Relaxed structures: Mg3MnO4

In Mg3MnO4, every Mn atom was replaced by Fe, Ni, Zn or Cd. Each began in the structure of Mg3MnO4, and the atoms and the lattice relaxed within its symmetry.

Mg3MnO4 (Cmmm), spin-polarized, relaxed in HSE06:
{"group": "Cmmm", "cell": {"a": 6.048, "b": 8.539, "c": 3.008}, "sites": [["Mg", "2b", 0, 0.5, 0], ["Mg", "4f", 0.25, 0.25, 0.5], ["Mn", "2a", 0, 0, 0], ["O", "4h", 0.2396, 0.5, 0.5], ["O", "4i", 0, 0.2544, 0]]}

Mg3MnO4 (Cmmm), spin-polarized, relaxed in PBEsol:
{"group": "Cmmm", "cell": {"a": 6.051, "b": 8.54, "c": 3.002}, "sites": [["Mg", "2b", 0, 0.5, 0], ["Mg", "4f", 0.25, 0.25, 0.5], ["Mn", "2a", 0, 0, 0], ["O", "4h", 0.24, 0.5, 0.5], ["O", "4i", 0, 0.2539, 0]]}

Mg3MnO4 (Cmmm), spin-polarized, relaxed in r2SCAN+rVV10:
{"group": "Cmmm", "cell": {"a": 6.036, "b": 8.52, "c": 2.999}, "sites": [["Mg", "2b", 0, 0.5, 0], ["Mg", "4f", 0.25, 0.25, 0.5], ["Mn", "2a", 0, 0, 0], ["O", "4h", 0.2393, 0.5, 0.5], ["O", "4i", 0, 0.2545, 0]]}

Mg3FeO4 (Cmmm), spin-polarized, not the ground state, relaxed in PBEsol:
{"group": "Cmmm", "cell": {"a": 5.954, "b": 8.521, "c": 2.985}, "sites": [["Fe", "2a", 0, 0, 0], ["Mg", "2b", 0, 0.5, 0], ["Mg", "4f", 0.25, 0.25, 0.5], ["O", "4h", 0.2473, 0.5, 0.5], ["O", "4i", 0, 0.2558, 0]]}

Mg3FeO4 (Cmmm), spin-polarized, not the ground state, relaxed in r2SCAN:
{"group": "Cmmm", "cell": {"a": 5.951, "b": 8.537, "c": 2.993}, "sites": [["Fe", "2a", 0, 0, 0], ["Mg", "2b", 0, 0.5, 0], ["Mg", "4f", 0.25, 0.25, 0.5], ["O", "4h", 0.247, 0.5, 0.5], ["O", "4i", 0, 0.2565, 0]]}

Mg3FeO4 (Cmmm), spin-polarized, not the ground state, relaxed in r2SCAN+rVV10:
{"group": "Cmmm", "cell": {"a": 5.937, "b": 8.513, "c": 2.985}, "sites": [["Fe", "2a", 0, 0, 0], ["Mg", "2b", 0, 0.5, 0], ["Mg", "4f", 0.25, 0.25, 0.5], ["O", "4h", 0.2468, 0.5, 0.5], ["O", "4i", 0, 0.2564, 0]]}

Mg3NiO4 (Cmmm), spin-polarized, relaxed in r2SCAN+rVV10:
{"group": "Cmmm", "cell": {"a": 5.905, "b": 8.362, "c": 2.964}, "sites": [["Mg", "2b", 0, 0.5, 0], ["Mg", "4f", 0.25, 0.25, 0.5], ["Ni", "2a", 0, 0, 0], ["O", "4h", 0.248, 0.5, 0.5], ["O", "4i", 0, 0.2516, 0]]}

Mg3ZnO4 (Cmmm), relaxed in HSE06:
{"group": "Cmmm", "cell": {"a": 5.965, "b": 8.439, "c": 2.987}, "sites": [["Mg", "2b", 0, 0.5, 0], ["Mg", "4f", 0.25, 0.25, 0.5], ["O", "4h", 0.2452, 0.5, 0.5], ["O", "4i", 0, 0.2526, 0], ["Zn", "2a", 0, 0, 0]]}

Mg3ZnO4 (Cmmm), relaxed in r2SCAN+rVV10:
{"group": "Cmmm", "cell": {"a": 5.951, "b": 8.42, "c": 2.98}, "sites": [["Mg", "2b", 0, 0.5, 0], ["Mg", "4f", 0.25, 0.25, 0.5], ["O", "4h", 0.2452, 0.5, 0.5], ["O", "4i", 0, 0.2526, 0], ["Zn", "2a", 0, 0, 0]]}

Mg3CdO4 (Cmmm), relaxed in HSE06:
{"group": "Cmmm", "cell": {"a": 6.178, "b": 8.71, "c": 3.069}, "sites": [["Cd", "2a", 0, 0, 0], ["Mg", "2b", 0, 0.5, 0], ["Mg", "4f", 0.25, 0.25, 0.5], ["O", "4h", 0.2289, 0.5, 0.5], ["O", "4i", 0, 0.2596, 0]]}

Mg3CdO4 (Cmmm), relaxed in PBEsol:
{"group": "Cmmm", "cell": {"a": 6.186, "b": 8.721, "c": 3.073}, "sites": [["Cd", "2a", 0, 0, 0], ["Mg", "2b", 0, 0.5, 0], ["Mg", "4f", 0.25, 0.25, 0.5], ["O", "4h", 0.2284, 0.5, 0.5], ["O", "4i", 0, 0.2598, 0]]}

Mg3CdO4 (Cmmm), relaxed in r2SCAN+rVV10:
{"group": "Cmmm", "cell": {"a": 6.17, "b": 8.696, "c": 3.062}, "sites": [["Cd", "2a", 0, 0, 0], ["Mg", "2b", 0, 0.5, 0], ["Mg", "4f", 0.25, 0.25, 0.5], ["O", "4h", 0.2281, 0.5, 0.5], ["O", "4i", 0, 0.2599, 0]]}

Mg3ZnO4 (Cmmm), held on the lattice of Mg3MnO4, relaxed in HSE06:
{"group": "Cmmm", "cell": {"a": 6.048, "b": 8.539, "c": 3.008}, "sites": [["Mg", "2b", 0, 0.5, 0], ["Mg", "4f", 0.25, 0.25, 0.5], ["O", "4h", 0.2455, 0.5, 0.5], ["O", "4i", 0, 0.2525, 0], ["Zn", "2a", 0, 0, 0]]}

Mg3ZnO4 (Cmmm), held on the lattice of Mg3MnO4, relaxed in PBEsol:
{"group": "Cmmm", "cell": {"a": 6.051, "b": 8.54, "c": 3.002}, "sites": [["Mg", "2b", 0, 0.5, 0], ["Mg", "4f", 0.25, 0.25, 0.5], ["O", "4h", 0.2458, 0.5, 0.5], ["O", "4i", 0, 0.2526, 0], ["Zn", "2a", 0, 0, 0]]}

Mg3ZnO4 (Cmmm), held on the lattice of Mg3MnO4, relaxed in r2SCAN:
{"group": "Cmmm", "cell": {"a": 6.051, "b": 8.541, "c": 3.006}, "sites": [["Mg", "2b", 0, 0.5, 0], ["Mg", "4f", 0.25, 0.25, 0.5], ["O", "4h", 0.2455, 0.5, 0.5], ["O", "4i", 0, 0.2525, 0], ["Zn", "2a", 0, 0, 0]]}

Mg3ZnO4 (Cmmm), held on the lattice of Mg3MnO4, relaxed in r2SCAN+rVV10:
{"group": "Cmmm", "cell": {"a": 6.036, "b": 8.52, "c": 2.999}, "sites": [["Mg", "2b", 0, 0.5, 0], ["Mg", "4f", 0.25, 0.25, 0.5], ["O", "4h", 0.2455, 0.5, 0.5], ["O", "4i", 0, 0.2525, 0], ["Zn", "2a", 0, 0, 0]]}
